Crystal record: TlIn3PAs3 (Amm2)

The starting structure is that of InAs (F-43m), with 1/4 of the In replaced by Tl and 1/4 of the As replaced by P in one ordered arrangement.

VASP relaxed the cell in PBE, with PBE PAW potentials (P, As, In_d, Tl_d), a 450 eV cutoff, Gaussian smearing of 0.1 eV. A copy was also relaxed with the machine-learned potential PET-MAD-S 1.6.

Computing times, on virtual CPUs of a shared server
Method | k-points | One run
PBE (VASP) | 8×5×5 | 4.1 min on 1 CPU
r2SCAN (VASP) | 8×5×5 | 3.4 min on 6 CPUs
PET-MAD-S 1.6 | n/a | under 1 s on 1 CPU
One run is the wall time to compute the 8-atom cell from scratch, at fixed geometry with those k-points, plus any analysis of its bands, orbitals and charges, which differs between methods.

The formation energy's elemental references include orthorhombic P.

The crystal is orthorhombic (Amm2). Its primitive cell in extended XYZ format, in Å:
8
Lattice="4.362 0 0 0 4.3642 6.1723 0 -4.3642 6.1723" pbc="T T T"
P 0 0 6.175
As 0 0 12.294
As 2.181 2.146 9.281
As 2.181 -2.146 9.281
In 0 -2.133 4.656
In 0 2.133 4.656
In 2.181 0 7.657
Tl 2.181 0 1.55

Tl has 4 As at 2.71 Å.

At 0 K, PET-MAD-S 1.6 finds no imaginary vibration in a supercell of 16 atoms.

Property | PBE | PET-MAD-S 1.6
Formation energy (eV/atom) | −0.136 | −0.258
Volume per atom (Å³) | 29.38 | 28.27
Bulk modulus (GPa) | n/a | 56

It has no band gap in PBE.